Relaxed structures: AgBC4N4

A uniaxial stress strained AgBC4N4 along [111]. Positive strain is tensile. The atoms and the rest of the lattice relaxed, so that the only stress is the imposed one.

AgBC4N4 (P-43m), relaxed in LDA (CP2K):
{"group": "P-43m", "cell": {"a": 5.611}, "sites": [["Ag", "1a", 0, 0, 0], ["B", "1b", 0.5, 0.5, 0.5], ["C", "4e", 0.3394, 0.3394, 0.3394], ["N", "4e", 0.2205, 0.2205, 0.2205]]}

AgBC4N4 (P-43m), +0.75% uniaxial strain along [111], relaxed in r2SCAN (our DFT code):
{"group": "R3m", "cell": {"a": 8.096, "c": 10.023}, "sites": [["Ag", "3a", 0, 0, 0.0033], ["B", "3a", 0, 0, 0.4989], ["C", "3a", 0, 0, 0.3408], ["C", "9b", 0.1064, 0.2127, 0.5521], ["N", "3a", 0, 0, 0.226], ["N", "9b", 0.1834, 0.3668, 0.5916]]}

AgBC4N4 (P-43m), +0.75% uniaxial strain along [111], relaxed in PBEsol (our DFT code):
{"group": "R3m", "cell": {"a": 8.02, "c": 9.928}, "sites": [["Ag", "3a", 0, 0, 0.0027], ["B", "3a", 0, 0, 0.4987], ["C", "3a", 0, 0, 0.3394], ["C", "9b", 0.1072, 0.2143, 0.5525], ["N", "3a", 0, 0, 0.2228], ["N", "9b", 0.1853, 0.3707, 0.593]]}

AgBC4N4 (P-43m), +0.75% uniaxial strain along [111], relaxed in LDA (CP2K):
{"group": "R3m", "cell": {"a": 7.906, "c": 9.791}, "sites": [["Ag", "3a", 0, 0, 0.0027], ["B", "3a", 0, 0, 0.4986], ["C", "3a", 0, 0, 0.3392], ["C", "9b", 0.1073, 0.2146, 0.5525], ["N", "3a", 0, 0, 0.2211], ["N", "9b", 0.1864, 0.3728, 0.5936]]}

AgBC4N4 (P-43m), +1.5% uniaxial strain along [111], relaxed in r2SCAN (our DFT code):
{"group": "R3m", "cell": {"a": 8.067, "c": 10.098}, "sites": [["Ag", "3a", 0, 0, 0.0064], ["B", "3a", 0, 0, 0.4977], ["C", "3a", 0, 0, 0.3408], ["C", "9b", 0.1066, 0.2132, 0.5511], ["N", "3a", 0, 0, 0.2269], ["N", "9b", 0.1836, 0.3671, 0.5916]]}

AgBC4N4 (P-43m), +1.5% uniaxial strain along [111], relaxed in PBEsol (our DFT code):
{"group": "R3m", "cell": {"a": 7.993, "c": 10.002}, "sites": [["Ag", "3a", 0, 0, 0.0054], ["B", "3a", 0, 0, 0.4974], ["C", "3a", 0, 0, 0.3392], ["C", "9b", 0.1074, 0.2147, 0.5515], ["N", "3a", 0, 0, 0.2234], ["N", "9b", 0.1854, 0.3708, 0.5933]]}

AgBC4N4 (P-43m), +1.5% uniaxial strain along [111], relaxed in LDA (CP2K):
{"group": "R3m", "cell": {"a": 7.877, "c": 9.864}, "sites": [["Ag", "3a", 0, 0, 0.0054], ["B", "3a", 0, 0, 0.4972], ["C", "3a", 0, 0, 0.3389], ["C", "9b", 0.1075, 0.215, 0.5515], ["N", "3a", 0, 0, 0.2217], ["N", "9b", 0.1864, 0.3728, 0.5941]]}

AgBC4N4 (P-43m), +2.25% uniaxial strain along [111], relaxed in r2SCAN (our DFT code):
{"group": "R3m", "cell": {"a": 8.038, "c": 10.172}, "sites": [["Ag", "3a", 0, 0, 0.0096], ["B", "3a", 0, 0, 0.4967], ["C", "3a", 0, 0, 0.3409], ["C", "9b", 0.1069, 0.2138, 0.5501], ["N", "3a", 0, 0, 0.2277], ["N", "9b", 0.1838, 0.3676, 0.5916]]}

AgBC4N4 (P-43m), +2.25% uniaxial strain along [111], relaxed in PBEsol (our DFT code):
{"group": "R3m", "cell": {"a": 7.965, "c": 10.076}, "sites": [["Ag", "3a", 0, 0, 0.0082], ["B", "3a", 0, 0, 0.4962], ["C", "3a", 0, 0, 0.3392], ["C", "9b", 0.1076, 0.2151, 0.5506], ["N", "3a", 0, 0, 0.2242], ["N", "9b", 0.1854, 0.3709, 0.5935]]}

AgBC4N4 (P-43m), +2.25% uniaxial strain along [111], relaxed in LDA (CP2K):
{"group": "R3m", "cell": {"a": 7.848, "c": 9.937}, "sites": [["Ag", "3a", 0, 0, 0.008], ["B", "3a", 0, 0, 0.4959], ["C", "3a", 0, 0, 0.3387], ["C", "9b", 0.1077, 0.2154, 0.5505], ["N", "3a", 0, 0, 0.2224], ["N", "9b", 0.1864, 0.3729, 0.5945]]}

AgBC4N4 (P-43m), +2.25% uniaxial strain along [111], other dimensions held, relaxed in r2SCAN (our DFT code):
{"group": "R3m", "cell": {"a": 8.123, "c": 10.172}, "sites": [["Ag", "3a", 0, 0, 0.0063], ["B", "3a", 0, 0, 0.4977], ["C", "3a", 0, 0, 0.3414], ["C", "9b", 0.1062, 0.2124, 0.5509], ["N", "3a", 0, 0, 0.2282], ["N", "9b", 0.1827, 0.3654, 0.5913]]}

AgBC4N4 (P-43m), +2.25% uniaxial strain along [111], other dimensions held, relaxed in PBEsol (our DFT code):
{"group": "R3m", "cell": {"a": 8.046, "c": 10.076}, "sites": [["Ag", "3a", 0, 0, 0.0055], ["B", "3a", 0, 0, 0.4975], ["C", "3a", 0, 0, 0.3398], ["C", "9b", 0.107, 0.2141, 0.5514], ["N", "3a", 0, 0, 0.2247], ["N", "9b", 0.1846, 0.3693, 0.5928]]}

AgBC4N4 (P-43m), +2.25% uniaxial strain along [111], other dimensions held, relaxed in LDA (CP2K):
{"group": "R3m", "cell": {"a": 7.935, "c": 9.937}, "sites": [["Ag", "3a", 0, 0, 0.0053], ["B", "3a", 0, 0, 0.4973], ["C", "3a", 0, 0, 0.3394], ["C", "9b", 0.1072, 0.2144, 0.5514], ["N", "3a", 0, 0, 0.2229], ["N", "9b", 0.1857, 0.3714, 0.5936]]}
